Relaxed structures: BN

In BN, one B atom in 27 was replaced by Al, Si or Zn. All runs used one cell of 54 atoms, in which the atoms and the lattice relaxed.

Al substituting for B in BN (F-43m), 1 in 27, relaxed in PBE (VASP):
{"group": "F-43m", "cell": {"a": 10.974}, "sites": [["Al", "4a", 0, 0, 0], ["B", "16e", 0.1666, 0.1666, 0.6666], ["B", "16e", 0.1666, 0.1666, 0.3334], ["B", "24f", 0, 0, 0.3334], ["B", "48h", 0.0017, 0.1686, 0.8314], ["N", "4c", 0.25, 0.25, 0.25], ["N", "16e", 0.0833, 0.0833, 0.5833], ["N", "16e", 0.0924, 0.0924, 0.9076], ["N", "24g", 0.0831, 0.25, 0.75], ["N", "48h", 0.0832, 0.0832, 0.2501]]}

Si substituting for B in BN (F-43m), 1 in 27, spin-polarized, relaxed in PBE (VASP):
{"group": "F-43m", "cell": {"a": 10.959}, "sites": [["B", "16e", 0.1664, 0.1664, 0.6664], ["B", "16e", 0.1666, 0.1666, 0.3334], ["B", "24f", 0, 0, 0.3338], ["B", "48h", 0.0003, 0.169, 0.169], ["N", "4c", 0.25, 0.25, 0.25], ["N", "16e", 0.0833, 0.0833, 0.5833], ["N", "16e", 0.0896, 0.0896, 0.9104], ["N", "24g", 0.0832, 0.25, 0.75], ["N", "48h", 0.0833, 0.0833, 0.2502], ["Si", "4a", 0, 0, 0]]}

Zn substituting for B in BN (F-43m), 1 in 27, spin-polarized, relaxed in PBE (VASP):
{"group": "F-43m", "cell": {"a": 10.988}, "sites": [["B", "16e", 0.1666, 0.1666, 0.6666], ["B", "16e", 0.1666, 0.1666, 0.3334], ["B", "24f", 0, 0, 0.3333], ["B", "48h", 0.0016, 0.1682, 0.8318], ["N", "4c", 0.25, 0.25, 0.25], ["N", "16e", 0.0833, 0.0833, 0.5833], ["N", "16e", 0.0958, 0.0958, 0.9042], ["N", "24g", 0.0833, 0.25, 0.75], ["N", "48h", 0.0831, 0.0831, 0.25], ["Zn", "4a", 0, 0, 0]]}
